Monoclinic Hg4SbB3O10 from first principles

This crystal was derived from Cd4SbB3O10 (Cm; itself made from Cd4BiB3O10 by substitution) by replacing Cd by Hg.

Method
Structure relaxed by PBE in the program Quantum ESPRESSO. Also run on that structure: the hybrid HSE06@PBE (GPAW) and r2SCAN (GPAW).

Computing times, on virtual CPUs of a shared server
Method | k-points | One run
PBE (Quantum ESPRESSO) | 3×3×6 | not given
r2SCAN (GPAW) | 3×3×6 | 36 min on 8 CPUs
HSE06@PBE (GPAW) | 2×2×3 | 5.8 min on 6 CPUs
One run is the wall time to compute the 18-atom cell from scratch, at fixed geometry with those k-points, plus any analysis of its bands, orbitals and charges, which differs between methods.

The cell's proportions changed by 29% as it relaxed. The HSE06@PBE k-mesh misses a band edge, which was reached by a step of 0.09 eV along the PBE bands. Spin-orbit coupling is left out of the properties listed below, though the crystal holds Hg.

Structure
The crystal is monoclinic, Cm (No. 8), with a = 7.893 Å, b = 16.065 Å, c = 4.498 Å, β = 102.7°. Its sites are B 4b (0.402, 0.2068, 0.619), 2a (0.795, 0, 0.155); O 4b (0.489, 0.1364, 0.757), 4b (0.443, 0.2815, 0.777), 4b (0.271, 0.1975, 0.366), 4b (0.385, 0.4261, 0.197), 2a (0.612, 0, 0.078), 2a (0.225, 0, 0.806); Hg 4b (0.075, 0.1098, 0.751), 4b (0.215, 0.3139, 0.135); Sb 2a (0.459, 0, 0.663). B has 3 O at 1.37 to 1.41 Å; Sb has 4 O at 1.99 to 2.23 Å.

Properties
Property | Method and value
Band gap (eV) | PBE gives 1.45, HSE06@PBE gives 2.65, r2SCAN gives 1.75
Formation energy (eV/atom) | PBE gives −1.239
Volume per atom (Å³) | PBE gives 15.45
Harmonic-mean electron mass (m_e) | PBE gives 1.124

In PBE the gap is indirect; the valence edge is mainly O p. Local-orbital PBE+D3 in the program CP2K has no result, as it relaxes the crystal to another structure. The machine-learned potential MACE-MPA-0 has no result, as it relaxes the crystal to another structure.